Relaxed structures: SrCo2P2

Films of SrCo2P2 with (101) faces were cut to different thicknesses. Each has the bulk's composition, and bare surfaces. The in-plane lattice was held at the bulk's, and all atoms relaxed.

SrCo2P2 (I4/mmm), spin-polarized, relaxed in PBEsol (GPAW):
{"group": "I4/mmm", "cell": {"a": 3.739, "c": 11.443}, "sites": [["Co", "4d", 0, 0.5, 0.25], ["P", "4e", 0, 0, 0.3507], ["Sr", "2a", 0, 0, 0]]}

The (101) surface of SrCo2P2 (I4/mmm), 3.5 Å film, spin-polarized, relaxed in PBEsol (GPAW):
5
Lattice="6.304 -0.0089 0 -1.1035 3.572 0 0 0 15.4802" pbc="T T F"
P 0.368 2.07 6.534
Co 1.801 0.556 6.961
Sr 4.102 3.224 7.74
Co 1.204 2.328 8.519
P 2.637 0.815 8.946

The (101) surface of SrCo2P2 (I4/mmm), 7.1 Å film, spin-polarized, relaxed in PBEsol (GPAW):
10
Lattice="6.304 -0.0089 0 -1.1035 3.572 0 0 0 19.0173" pbc="T T F"
P 1.092 2.294 6.503
Co 2.293 0.708 7.196
Sr 4.27 3.276 7.348
Co 1.124 2.304 8.754
P 2.647 0.818 9.283
P 5.563 1.719 9.734
Co 0.782 0.242 10.264
Sr 2.836 2.833 11.669
Co -0.387 1.837 11.822
P 0.815 0.252 12.515

The (101) surface of SrCo2P2 (I4/mmm), 10.6 Å film, spin-polarized, relaxed in PBEsol (GPAW):
15
Lattice="6.304 -0.0089 0 -1.1035 3.572 0 0 0 22.5544" pbc="T T F"
P 0.677 2.166 6.469
Co 1.98 0.612 7.059
Sr 4.165 3.243 7.465
Co 1.013 2.269 8.714
P 2.606 0.805 9.052
P 5.658 1.748 9.995
Co 0.959 0.296 10.423
Sr 3.004 2.885 11.277
Co -0.151 1.91 12.131
P 1.454 0.449 12.559
P 4.507 1.392 13.502
Co 4.996 3.5 13.841
Sr 1.843 2.526 15.09
Co 5.132 1.586 15.496
P 0.132 0.041 16.086
